Relaxed structures: Al2AsSb

The As and Sb atoms of Al2AsSb were arranged in different patterns on the sites that they share. All patterns used one cell of 12 atoms with 6 of these sites, and the atoms and the lattice relaxed.

Al2AsSb (Cm), Cm order with 44% unlike pairs, relaxed in PBE:
{"group": "Cm", "cell": {"a": 21.968, "b": 4.23, "c": 7.319, "beta": 109.42}, "sites": [["Al", "2a", 0.0079, 0.5, 0.5115], ["Al", "2a", 0.0087, 0, 0.9851], ["Al", "2a", 0.1639, 0, 0.4862], ["Al", "2a", 0.1658, 0.5, 0.9921], ["Al", "2a", 0.3379, 0, 0.9939], ["Al", "2a", 0.3462, 0.5, 0.5056], ["As", "2a", 0.1284, 0, 0.1164], ["As", "2a", 0.1285, 0.5, 0.6222], ["As", "2a", 0.4675, 0.5, 0.6237], ["Sb", "2a", 0.2944, 0, 0.6138], ["Sb", "2a", 0.2946, 0.5, 0.1237], ["Sb", "2a", 0.466, 0, 0.1238]]}
